Relaxed structures: ZrNi2

One point defect at a time was put into ZrNi2: Ni vacancy; Ni-on-Zr antisite. The perfect cell has 24 atoms. Its lattice was held, and the atoms relaxed.

A neutral Ni vacancy in ZrNi2 (Fd-3m), 24-atom cell, relaxed in PBEsol (VASP):
{"group": "R-3m", "cell": {"a": 9.719, "c": 11.903}, "sites": [["Ni", "9d", 0, 0.5, 0.5], ["Ni", "18f", 0, 0.2503, 0], ["Ni", "18h", 0.0828, 0.1655, 0.6638], ["Zr", "6c", 0, 0, 0.125], ["Zr", "18h", 0.0019, 0.501, 0.8753]]}

A neutral Ni-on-Zr antisite in ZrNi2 (Fd-3m), 24-atom cell, relaxed in PBEsol (VASP):
{"group": "P-43m", "cell": {"a": 6.872}, "sites": [["Ni", "1a", 0, 0, 0], ["Ni", "4e", 0.3774, 0.3774, 0.3774], ["Ni", "12i", 0.1291, 0.1291, 0.3794], ["Zr", "3c", 0, 0.5, 0.5], ["Zr", "4e", 0.2218, 0.2218, 0.7782]]}
